Relaxed structures: Sc5In3N8

In Sc5In3N8, one In atom in 9 (site 1 of 3) was replaced by Al, Ti or Pb. All runs used one cell of 48 atoms, in which the atoms and the lattice relaxed.

Sc5In3N8 (R3m), relaxed in r2SCAN:
{"group": "R3m", "cell": {"a": 3.233, "c": 62.807}, "sites": [["In", "3a", 0, 0, 0.3748], ["In", "3a", 0, 0, 0.4993], ["In", "3a", 0, 0, 0.8759], ["N", "3a", 0, 0, 0.0632], ["N", "3a", 0, 0, 0.1876], ["N", "3a", 0, 0, 0.3125], ["N", "3a", 0, 0, 0.437], ["N", "3a", 0, 0, 0.5643], ["N", "3a", 0, 0, 0.6863], ["N", "3a", 0, 0, 0.8108], ["N", "3a", 0, 0, 0.9381], ["Sc", "3a", 0, 0, 0.1243], ["Sc", "3a", 0, 0, 0.2508], ["Sc", "3a", 0, 0, 0.6253], ["Sc", "3a", 0, 0, 0.7497], ["Sc", "3a", 0, 0, 0.9998]]}

Sc5In3N8 (R3m), relaxed in PBEsol:
{"group": "R3m", "cell": {"a": 3.218, "c": 62.444}, "sites": [["In", "3a", 0, 0, 0.3747], ["In", "3a", 0, 0, 0.4991], ["In", "3a", 0, 0, 0.8761], ["N", "3a", 0, 0, 0.0633], ["N", "3a", 0, 0, 0.1876], ["N", "3a", 0, 0, 0.3125], ["N", "3a", 0, 0, 0.4369], ["N", "3a", 0, 0, 0.5646], ["N", "3a", 0, 0, 0.6861], ["N", "3a", 0, 0, 0.8106], ["N", "3a", 0, 0, 0.9382], ["Sc", "3a", 0, 0, 0.1242], ["Sc", "3a", 0, 0, 0.251], ["Sc", "3a", 0, 0, 0.6254], ["Sc", "3a", 0, 0, 0.7497], ["Sc", "3a", 0, 0, 0.9998]]}

Sc5In3N8 (R3m), relaxed in r2SCAN+rVV10:
{"group": "R3m", "cell": {"a": 3.225, "c": 62.659}, "sites": [["In", "3a", 0, 0, 0.3748], ["In", "3a", 0, 0, 0.4993], ["In", "3a", 0, 0, 0.8759], ["N", "3a", 0, 0, 0.0632], ["N", "3a", 0, 0, 0.1876], ["N", "3a", 0, 0, 0.3125], ["N", "3a", 0, 0, 0.437], ["N", "3a", 0, 0, 0.5643], ["N", "3a", 0, 0, 0.6863], ["N", "3a", 0, 0, 0.8108], ["N", "3a", 0, 0, 0.9381], ["Sc", "3a", 0, 0, 0.1243], ["Sc", "3a", 0, 0, 0.2508], ["Sc", "3a", 0, 0, 0.6253], ["Sc", "3a", 0, 0, 0.7497], ["Sc", "3a", 0, 0, 0.9998]]}

Sc5In3N8 (R3m), relaxed in HSE06:
{"group": "R3m", "cell": {"a": 3.223, "c": 62.654}, "sites": [["In", "3a", 0, 0, 0.3748], ["In", "3a", 0, 0, 0.4993], ["In", "3a", 0, 0, 0.8759], ["N", "3a", 0, 0, 0.0632], ["N", "3a", 0, 0, 0.1876], ["N", "3a", 0, 0, 0.3125], ["N", "3a", 0, 0, 0.4371], ["N", "3a", 0, 0, 0.5643], ["N", "3a", 0, 0, 0.6864], ["N", "3a", 0, 0, 0.8109], ["N", "3a", 0, 0, 0.9381], ["Sc", "3a", 0, 0, 0.1244], ["Sc", "3a", 0, 0, 0.2508], ["Sc", "3a", 0, 0, 0.6253], ["Sc", "3a", 0, 0, 0.7498], ["Sc", "3a", 0, 0, 0.9999]]}

Al substituting for In (site 1 of 3) in Sc5In3N8 (R3m), 1 in 9, relaxed in r2SCAN:
48
Lattice="4.8266 2.7867 0 -4.8266 2.7867 0 0 -1.8577 20.8254" pbc="T T T"
Sc 0 0 0.034
Sc -1.609 2.787 0.033
Sc 1.609 2.787 0.034
N -1.609 0.928 1.33
N 1.608 0.929 1.33
N 0.001 3.716 1.33
Sc -3.217 1.858 2.625
Sc 0 1.858 2.625
Sc 3.218 1.857 2.625
N 0 0 3.924
N -1.609 2.787 3.903
N 1.609 2.787 3.924
Sc -1.609 0.94 5.215
Sc 1.619 0.923 5.215
Sc -0.01 3.71 5.215
N 3.218 1.749 6.485
N -3.124 1.912 6.485
N -0.094 1.912 6.485
Al -1.609 2.787 7.749
In 0 0 7.755
In 1.609 2.787 7.755
N 1.712 0.87 9.007
N -1.609 1.048 9.007
N -0.103 3.656 9.007
In 3.218 1.849 10.399
In -3.21 1.862 10.399
In -0.008 1.862 10.399
N 0 0 11.749
N 1.609 2.787 11.749
N -1.609 2.787 11.802
Sc -1.609 0.935 13.019
Sc 1.614 0.926 13.019
Sc -0.005 3.713 13.019
N -3.219 1.857 14.316
N 0.001 1.857 14.316
N 3.218 1.859 14.316
Sc 0 0 15.614
Sc -1.609 2.787 15.619
Sc 1.609 2.787 15.614
N -1.609 0.929 16.862
N 1.609 0.929 16.862
N 0 3.715 16.862
In -3.218 1.858 18.238
In 0 1.858 18.238
In 3.218 1.858 18.238
N 0 0 19.608
N -1.609 2.786 19.609
N 1.609 2.787 19.608

Al substituting for In (site 1 of 3) in Sc5In3N8 (R3m), 1 in 9, relaxed in PBEsol:
48
Lattice="4.807 2.7753 0 -4.807 2.7753 0 0 -1.8502 20.6975" pbc="T T T"
Sc 0 0 0.036
Sc -1.602 2.776 0.034
Sc 1.602 2.775 0.036
N -1.602 0.924 1.322
N 1.601 0.926 1.322
N 0.001 3.701 1.322
Sc 3.205 1.849 2.605
Sc -3.204 1.851 2.604
Sc -0.001 1.851 2.604
N 0 0 3.892
N -1.602 2.775 3.871
N 1.602 2.775 3.892
Sc -1.602 0.933 5.171
Sc 1.609 0.921 5.171
Sc -0.007 3.697 5.171
N 3.205 1.74 6.426
N -3.109 1.905 6.426
N -0.095 1.905 6.426
In 0 0 7.696
Al -1.602 2.775 7.69
In 1.602 2.775 7.696
N 1.707 0.865 8.949
N -1.602 1.046 8.949
N -0.105 3.64 8.949
In 3.205 1.844 10.344
In -3.199 1.853 10.344
In -0.006 1.853 10.344
N 0 0 11.696
N -1.602 2.775 11.747
N 1.602 2.775 11.696
Sc -1.602 0.931 12.948
Sc 1.608 0.922 12.948
Sc -0.005 3.697 12.948
N -3.206 1.849 14.234
N 0.002 1.849 14.234
N 3.205 1.852 14.234
Sc 0 0 15.521
Sc -1.602 2.775 15.527
Sc 1.602 2.775 15.521
N -1.602 0.925 16.754
N 1.603 0.925 16.754
N 0 3.7 16.754
In -3.205 1.85 18.128
In 0 1.85 18.128
In 3.205 1.85 18.128
N 0 0 19.499
N -1.602 2.775 19.499
N 1.602 2.775 19.499

Al substituting for In (site 1 of 3) in Sc5In3N8 (R3m), 1 in 9, relaxed in r2SCAN+rVV10:
48
Lattice="4.8169 2.781 0 -4.8169 2.781 0 0 -1.8542 20.7736" pbc="T T T"
Sc 0 0 0.033
Sc -1.606 2.781 0.032
Sc 1.606 2.781 0.033
N -1.606 0.926 1.326
N 1.605 0.927 1.326
N 0.001 3.708 1.326
Sc -3.211 1.854 2.617
Sc 0 1.854 2.617
Sc 3.211 1.854 2.617
N 0 0 3.913
N -1.606 2.781 3.893
N 1.606 2.781 3.913
Sc -1.606 0.937 5.201
Sc 1.614 0.922 5.201
Sc -0.009 3.703 5.201
N 3.211 1.745 6.466
N -3.117 1.908 6.467
N -0.095 1.908 6.467
In 0 0 7.736
Al -1.606 2.781 7.73
In 1.606 2.781 7.736
N 1.707 0.868 8.986
N -1.606 1.045 8.986
N -0.102 3.649 8.986
In 3.211 1.846 10.375
In -3.204 1.858 10.375
In -0.007 1.858 10.375
N 0 0 11.721
N 1.606 2.781 11.721
N -1.606 2.781 11.772
Sc -1.606 0.933 12.988
Sc 1.611 0.924 12.988
Sc -0.005 3.705 12.988
N -3.213 1.853 14.281
N 0.002 1.853 14.281
N 3.211 1.856 14.281
Sc 0 0 15.576
Sc -1.606 2.781 15.581
Sc 1.606 2.781 15.576
N -1.606 0.927 16.822
N 1.606 0.927 16.823
N 0 3.708 16.822
In -3.212 1.854 18.191
In 0 1.854 18.191
In 3.211 1.854 18.191
N 0 0 19.559
N -1.606 2.781 19.559
N 1.606 2.781 19.559

Ti substituting for In (site 1 of 3) in Sc5In3N8 (R3m), 1 in 9, relaxed in r2SCAN:
48
Lattice="4.8302 2.7886 0.0003 -4.8302 2.7886 0.0003 0 -1.8572 20.8942" pbc="T T T"
Sc 0 -0.001 0.029
Sc -1.61 2.788 0.026
Sc 1.61 2.788 0.029
N -1.61 0.933 1.322
N 1.613 0.928 1.322
N -0.003 3.716 1.322
Sc -3.218 1.86 2.599
Sc -0.002 1.86 2.599
Sc 3.22 1.855 2.599
N 0 -0.001 3.939
N -1.61 2.788 3.911
N 1.61 2.788 3.939
Sc -1.61 0.927 5.155
Sc 1.608 0.93 5.155
Sc 0.002 3.718 5.155
N 3.22 1.715 6.521
N -3.097 1.928 6.521
N -0.123 1.928 6.521
Ti -1.61 2.79 7.623
In 0 0.001 7.823
In 1.61 2.789 7.823
N 1.663 0.899 9.084
N -1.61 0.987 9.087
N -0.053 3.687 9.084
In -3.213 1.866 10.471
In -0.007 1.866 10.471
In 3.22 1.855 10.47
N 0 0.002 11.814
N -1.61 2.791 11.839
N 1.61 2.791 11.814
Sc -1.61 0.934 13.088
Sc 1.612 0.931 13.088
Sc -0.002 3.72 13.088
N -3.221 1.861 14.37
N 0.001 1.861 14.37
N 3.22 1.863 14.37
Sc 0 0.002 15.682
Sc -1.61 2.791 15.684
Sc 1.61 2.791 15.682
N -1.61 0.932 16.917
N 1.61 0.932 16.918
N 0 3.72 16.918
In -3.22 1.861 18.302
In 0 1.861 18.302
In 3.22 1.861 18.302
N 0 0.002 19.66
N -1.61 2.791 19.661
N 1.61 2.791 19.661

Ti substituting for In (site 1 of 3) in Sc5In3N8 (R3m), 1 in 9, relaxed in PBEsol:
48
Lattice="4.8068 2.7755 -0.0001 -4.8068 2.7755 -0.0001 0 -1.8514 20.7763" pbc="T T T"
Sc 0 0 0.034
Sc -1.602 2.775 0.031
Sc 1.602 2.775 0.034
N -1.602 0.93 1.314
N 1.606 0.923 1.314
N -0.004 3.699 1.314
Sc 3.205 1.846 2.583
Sc -3.202 1.852 2.583
Sc -0.003 1.852 2.583
N 0 0 3.91
N -1.602 2.775 3.881
N 1.603 2.775 3.91
Sc -1.602 0.92 5.117
Sc 1.6 0.927 5.117
Sc 0.003 3.703 5.117
N 3.205 1.706 6.467
N -3.078 1.922 6.468
N -0.126 1.922 6.468
Ti -1.602 2.771 7.569
In 0 -0.002 7.768
In 1.603 2.774 7.768
N 1.662 0.891 9.028
N -1.602 0.998 9.025
N -0.059 3.667 9.028
In 3.205 1.843 10.419
In -3.199 1.853 10.419
In -0.005 1.853 10.419
N 0 -0.001 11.762
N -1.602 2.774 11.787
N 1.603 2.774 11.762
Sc -1.602 0.926 13.022
Sc 1.604 0.923 13.022
Sc -0.002 3.699 13.022
N -3.205 1.849 14.292
N 0.001 1.849 14.292
N 3.205 1.851 14.292
Sc 0 -0.001 15.597
Sc -1.602 2.775 15.599
Sc 1.602 2.775 15.597
N -1.602 0.925 16.812
N 1.602 0.924 16.813
N 0 3.7 16.813
In -3.205 1.85 18.203
In 0 1.85 18.203
In 3.205 1.85 18.203
N 0 0 19.56
N -1.602 2.775 19.56
N 1.602 2.775 19.56

Ti substituting for In (site 1 of 3) in Sc5In3N8 (R3m), 1 in 9, relaxed in r2SCAN+rVV10:
48
Lattice="4.819 2.7824 0 -4.819 2.7824 0 0 -1.8553 20.844" pbc="T T T"
Sc 0 0 0.029
Sc -1.606 2.782 0.026
Sc 1.606 2.782 0.029
N -1.606 0.932 1.318
N 1.61 0.926 1.317
N -0.003 3.708 1.317
Sc -3.21 1.856 2.594
Sc -0.002 1.856 2.594
Sc 3.213 1.851 2.594
N 0 0 3.928
N -1.606 2.782 3.902
N 1.607 2.782 3.928
Sc -1.606 0.924 5.145
Sc 1.604 0.929 5.145
Sc 0.002 3.711 5.145
N 3.213 1.717 6.504
N -3.092 1.923 6.505
N -0.12 1.923 6.505
Ti -1.606 2.783 7.613
In 0 0 7.8
In 1.606 2.782 7.8
N 1.662 0.895 9.061
N -1.606 0.989 9.063
N -0.055 3.677 9.061
In 3.213 1.848 10.446
In -3.206 1.859 10.446
In -0.006 1.859 10.446
N 0 0 11.785
N -1.606 2.782 11.81
N 1.606 2.782 11.784
Sc -1.606 0.929 13.057
Sc 1.608 0.927 13.057
Sc -0.002 3.709 13.057
N -3.213 1.855 14.335
N 0.001 1.855 14.335
N 3.213 1.856 14.334
Sc 0 0 15.645
Sc -1.606 2.782 15.647
Sc 1.606 2.782 15.645
N -1.606 0.928 16.876
N 1.607 0.927 16.876
N 0 3.71 16.876
In -3.213 1.855 18.258
In 0 1.855 18.258
In 3.213 1.855 18.258
N 0 0 19.612
N -1.606 2.783 19.612
N 1.606 2.783 19.612

Pb substituting for In (site 1 of 3) in Sc5In3N8 (R3m), 1 in 9, relaxed in r2SCAN:
48
Lattice="4.8637 2.8081 0 -4.8637 2.8081 0 0 -1.8723 21.0402" pbc="T T T"
Sc -1.621 2.808 -0.002
N -1.621 0.935 1.285
N 1.621 0.936 1.285
N 0.001 3.745 1.285
Sc -3.244 1.871 2.577
Sc 0.001 1.871 2.577
Sc 3.242 1.873 2.576
N 0 0 3.866
N -1.621 2.808 3.869
N 1.621 2.808 3.866
Sc -1.621 0.937 5.151
Sc 1.622 0.935 5.151
Sc -0.001 3.743 5.151
N -3.273 1.855 6.401
N 0.03 1.855 6.401
N 3.242 1.907 6.402
In 0 0 7.831
Pb -1.621 2.808 7.85
In 1.621 2.808 7.831
N -1.621 0.833 9.258
N 1.531 0.987 9.259
N 0.09 3.795 9.259
In -3.24 1.873 10.621
In -0.002 1.873 10.621
In 3.242 1.869 10.621
N -1.621 2.808 11.939
N 0 0 11.996
N 1.621 2.808 11.996
Sc -1.621 0.927 13.23
Sc 1.613 0.941 13.23
Sc 0.008 3.749 13.23
N -3.241 1.873 14.515
N -0.002 1.873 14.515
N 3.242 1.87 14.515
Sc 0 0 15.82
Sc -1.621 2.808 15.812
Sc 1.621 2.808 15.82
N -1.621 0.936 17.053
N 1.621 0.936 17.053
N 0.001 3.744 17.053
In -3.242 1.872 18.427
In 0 1.872 18.427
In 3.242 1.871 18.428
N 0 0 19.786
N -1.621 2.808 19.786
N 1.621 2.808 19.786
Sc 0 -1.873 21.038
Sc 1.621 0.936 21.038

Pb substituting for In (site 1 of 3) in Sc5In3N8 (R3m), 1 in 9, relaxed in PBEsol:
48
Lattice="4.8391 2.7938 -0.0001 -4.8391 2.7938 -0.0001 0 -1.8634 20.9144" pbc="T T T"
Sc 0 -0.001 0.004
Sc -1.613 2.793 0.004
Sc 1.613 2.793 0.003
N -1.613 0.93 1.278
N 1.612 0.932 1.278
N 0.001 3.726 1.278
Sc -3.227 1.861 2.558
Sc 0.001 1.861 2.558
Sc 3.226 1.863 2.558
N 0 0 3.842
N -1.613 2.794 3.843
N 1.613 2.794 3.842
Sc -1.613 0.932 5.107
Sc 1.614 0.93 5.107
Sc -0.001 3.724 5.107
N -3.247 1.851 6.354
N 0.021 1.851 6.354
N 3.226 1.885 6.355
In 0 0 7.77
Pb -1.613 2.793 7.796
In 1.613 2.793 7.77
N -1.613 0.841 9.195
N 1.534 0.975 9.196
N 0.079 3.769 9.196
In -3.225 1.863 10.566
In -0.001 1.863 10.566
In 3.226 1.86 10.566
N 0 -0.001 11.932
N -1.613 2.793 11.885
N 1.613 2.793 11.932
Sc -1.613 0.924 13.16
Sc 1.607 0.935 13.16
Sc 0.006 3.728 13.16
N -3.225 1.863 14.429
N -0.001 1.863 14.429
N 3.226 1.861 14.429
Sc 0 0 15.729
Sc -1.613 2.794 15.723
Sc 1.613 2.794 15.729
N -1.613 0.931 16.942
N 1.613 0.931 16.941
N 0.001 3.725 16.941
In -3.226 1.862 18.322
In 0 1.862 18.322
In 3.226 1.862 18.322
N 0 -0.001 19.678
N -1.613 2.793 19.677
N 1.613 2.793 19.678

Pb substituting for In (site 1 of 3) in Sc5In3N8 (R3m), 1 in 9, relaxed in r2SCAN+rVV10:
48
Lattice="4.8522 2.8014 -0.0001 -4.8522 2.8014 -0.0001 0 -1.868 20.9884" pbc="T T T"
Sc -1.617 2.801 -0.001
N -1.617 0.933 1.283
N 1.617 0.934 1.282
N 0.001 3.736 1.282
Sc -3.236 1.867 2.571
Sc 0.001 1.867 2.571
Sc 3.235 1.869 2.57
N 0 0 3.859
N -1.617 2.801 3.862
N 1.617 2.802 3.859
Sc -1.617 0.935 5.139
Sc 1.618 0.933 5.139
Sc -0.001 3.734 5.139
N -3.263 1.852 6.389
N 0.028 1.852 6.389
N 3.235 1.9 6.39
In 0 0 7.812
Pb -1.617 2.801 7.832
In 1.617 2.801 7.812
N -1.617 0.835 9.234
N 1.531 0.982 9.234
N 0.086 3.784 9.234
In -3.232 1.869 10.594
In -0.003 1.869 10.594
In 3.235 1.864 10.594
N -1.617 2.801 11.91
N 0 0 11.962
N 1.618 2.801 11.962
Sc -1.617 0.926 13.197
Sc 1.61 0.938 13.197
Sc 0.007 3.739 13.197
N -3.233 1.868 14.478
N -0.002 1.868 14.478
N 3.235 1.866 14.478
Sc 0 0 15.78
Sc -1.617 2.801 15.774
Sc 1.617 2.801 15.78
N -1.617 0.933 17.01
N 1.617 0.934 17.01
N 0 3.735 17.01
In -3.234 1.867 18.382
In 0 1.867 18.382
In 3.235 1.867 18.382
N 0 0 19.737
N -1.617 2.801 19.736
N 1.617 2.801 19.737
Sc 0 -1.868 20.986
Sc 1.617 0.933 20.986
